Relaxed structures: BaAu2GaAl

One point defect at a time was put into BaAu2GaAl: Al-on-Ba antisite; H interstitial. The perfect cell has 25 atoms. Its lattice was held, and the atoms relaxed.

BaAu2GaAl (I-4m2), relaxed in r2SCAN:
{"group": "I-4m2", "cell": {"a": 4.49, "c": 11.536}, "sites": [["Al", "2c", 0, 0.5, 0.25], ["Au", "4e", 0, 0, 0.3654], ["Ba", "2a", 0, 0, 0], ["Ga", "2d", 0, 0.5, 0.75]]}

BaAu2GaAl (I-4m2), relaxed in PBEsol:
{"group": "I-4m2", "cell": {"a": 4.473, "c": 11.178}, "sites": [["Al", "2c", 0, 0.5, 0.25], ["Au", "4e", 0, 0, 0.3704], ["Ba", "2a", 0, 0, 0], ["Ga", "2d", 0, 0.5, 0.75]]}

A neutral Al-on-Ba antisite in BaAu2GaAl (I-4m2), 25-atom cell, relaxed in r2SCAN:
25
Lattice="2.245 -6.7349 -5.7678 -6.7349 -2.245 -5.7678 6.7349 2.245 -5.7678" pbc="T T T"
Al 2.262 -4.747 -14.464
Ga -0.061 -6.685 -14.301
Ba 4.564 -4.576 -11.531
Ba 0.032 -4.24 -11.533
Au -2.311 -6.797 -10.12
Au 6.895 -2.379 -10.141
Au -2.366 -2.281 -9.555
Au 2.323 -2.332 -9.645
Al -0.048 -6.701 -8.737
Ga 2.25 -4.692 -8.731
Al 4.73 -2.396 -8.671
Ga 2.03 0.016 -8.675
Ga -2.005 -4.664 -8.638
Al -0.002 -2.268 -8.519
Au -4.411 -4.648 -7.68
Au 4.428 -0.04 -7.665
Au 0.176 -4.596 -7.202
Au 4.391 -4.537 -7.211
Au -0.11 -0.071 -7.166
Al 2.307 -5.326 -5.816
Ba -2.436 -2.429 -5.778
Ba 2.407 -2.003 -5.75
Au -0.133 -0.101 -4.374
Ga 0 -2.316 -3.015
Al 1.931 -0.015 -2.788

A neutral Al-on-Ba antisite in BaAu2GaAl (I-4m2), 25-atom cell, relaxed in PBEsol:
25
Lattice="2.2366 -6.7097 -5.5888 -6.7097 -2.2366 -5.5888 6.7097 2.2366 -5.5888" pbc="T T T"
Ga -0.064 -6.776 -13.925
Al 2.229 -4.563 -13.95
Ba -0.002 -4.5 -11.174
Ba 4.493 -4.523 -11.182
Au 6.788 -2.353 -9.76
Au -2.312 -6.794 -9.745
Au -2.248 -2.269 -9.689
Au 2.265 -2.251 -9.747
Ga 2.233 -4.52 -8.496
Al -0.02 -6.794 -8.382
Ga -2.162 -4.546 -8.375
Al 0.02 -2.273 -8.414
Al 4.532 -2.295 -8.389
Ga 2.206 -0.047 -8.385
Au -4.454 -4.534 -7.072
Au 0.104 -4.571 -7.034
Au 4.355 -4.535 -7.001
Au -0.043 -0.078 -7.039
Au 4.494 -0.05 -7.023
Al 2.224 -5.403 -5.624
Ba -2.266 -2.325 -5.606
Ba 2.267 -2.101 -5.569
Au -0.047 -0.084 -4.153
Ga 0.002 -2.303 -2.787
Al 2.146 -0.034 -2.74

A neutral H interstitial in BaAu2GaAl (I-4m2), 25-atom cell, relaxed in r2SCAN:
{"group": "I-4", "cell": {"a": 10.04, "c": 11.536}, "sites": [["Al", "2b", 0, 0, 0.5], ["Al", "8g", 0.1077, 0.2908, 0.9919], ["Au", "4f", 0, 0.5, 0.085], ["Au", "8g", 0.0967, 0.8036, 0.8786], ["Au", "8g", 0.0972, 0.8038, 0.6217], ["Ba", "2d", 0, 0.5, 0.75], ["Ba", "8g", 0.0934, 0.7869, 0.2504], ["Ga", "2a", 0, 0, 0], ["Ga", "8g", 0.1072, 0.2909, 0.5082], ["H", "2c", 0, 0.5, 0.25]]}

A neutral H interstitial in BaAu2GaAl (I-4m2), 25-atom cell, relaxed in PBEsol:
{"group": "I-4", "cell": {"a": 10.002, "c": 11.178}, "sites": [["Al", "2b", 0, 0, 0.5], ["Al", "8g", 0.1085, 0.2895, 0.9911], ["Au", "4f", 0, 0.5, 0.0838], ["Au", "8g", 0.0961, 0.8034, 0.8757], ["Au", "8g", 0.0967, 0.8036, 0.6243], ["Ba", "2d", 0, 0.5, 0.75], ["Ba", "8g", 0.0918, 0.7856, 0.2504], ["Ga", "2a", 0, 0, 0], ["Ga", "8g", 0.1081, 0.2898, 0.5092], ["H", "2c", 0, 0.5, 0.25]]}
